Relaxed structures: DyCu2In

In DyCu2In, one Dy atom in 8 was replaced by Y, Lu or Hf. All runs used one cell of 32 atoms, in which the atoms and the lattice relaxed.

DyCu2In (Fm-3m), spin-polarized, relaxed in PBEsol (our DFT code):
{"group": "Fm-3m", "cell": {"a": 6.534}, "sites": [["Cu", "8c", 0.25, 0.25, 0.25], ["Dy", "4a", 0, 0, 0], ["In", "4b", 0, 0, 0.5]]}

DyCu2In (Fm-3m), spin-polarized, relaxed in SOGGA (VASP):
{"group": "Fm-3m", "cell": {"a": 6.51}, "sites": [["Cu", "8c", 0.25, 0.25, 0.25], ["Dy", "4a", 0, 0, 0], ["In", "4b", 0, 0, 0.5]]}

Hf substituting for Dy in DyCu2In (Fm-3m), 1 in 8, spin-polarized, relaxed in PBEsol (our DFT code):
{"group": "Fm-3m", "cell": {"a": 13.018}, "sites": [["Cu", "32f", 0.1194, 0.1194, 0.1194], ["Cu", "32f", 0.1249, 0.1249, 0.3751], ["Dy", "4b", 0, 0, 0.5], ["Dy", "24d", 0, 0.25, 0.25], ["Hf", "4a", 0, 0, 0], ["In", "8c", 0.25, 0.25, 0.25], ["In", "24e", 0, 0, 0.2507]]}
